Relaxed structures: CuGaSe2

In CuGaSe2, a fraction x of the Ga atoms was replaced by In. Every composition used one cell of 8 atoms with 2 of these sites, and the atoms and the lattice relaxed.

Cu2InGaSe4 (I-4), relaxed in LDA (GPAW):
{"group": "I-4", "cell": {"a": 5.609, "c": 11.249}, "sites": [["Cu", "2a", 0, 0, 0], ["Cu", "2c", 0, 0.5, 0.25], ["Ga", "2b", 0, 0, 0.5], ["In", "2d", 0, 0.5, 0.75], ["Se", "8g", 0.2282, 0.7372, 0.1196]]}

Cu2InGaSe4 (I-4), relaxed in HSE06 (VASP):
{"group": "I-4", "cell": {"a": 5.727, "c": 11.411}, "sites": [["Cu", "2a", 0, 0, 0], ["Cu", "2c", 0, 0.5, 0.25], ["Ga", "2b", 0, 0, 0.5], ["In", "2d", 0, 0.5, 0.75], ["Se", "8g", 0.2359, 0.2606, 0.3807]]}

Cu2InGaSe4 (I-4), relaxed in PBE0 (VASP):
{"group": "I-4", "cell": {"a": 5.731, "c": 11.411}, "sites": [["Cu", "2a", 0, 0, 0], ["Cu", "2c", 0, 0.5, 0.25], ["Ga", "2b", 0, 0, 0.5], ["In", "2d", 0, 0.5, 0.75], ["Se", "8g", 0.236, 0.2603, 0.3807]]}

CuInSe2 (I-42d), relaxed in LDA (GPAW):
{"group": "I-42d", "cell": {"a": 5.701, "c": 11.47}, "sites": [["Cu", "4a", 0, 0, 0], ["In", "4b", 0, 0, 0.5], ["Se", "8d", 0.216, 0.75, 0.125]]}
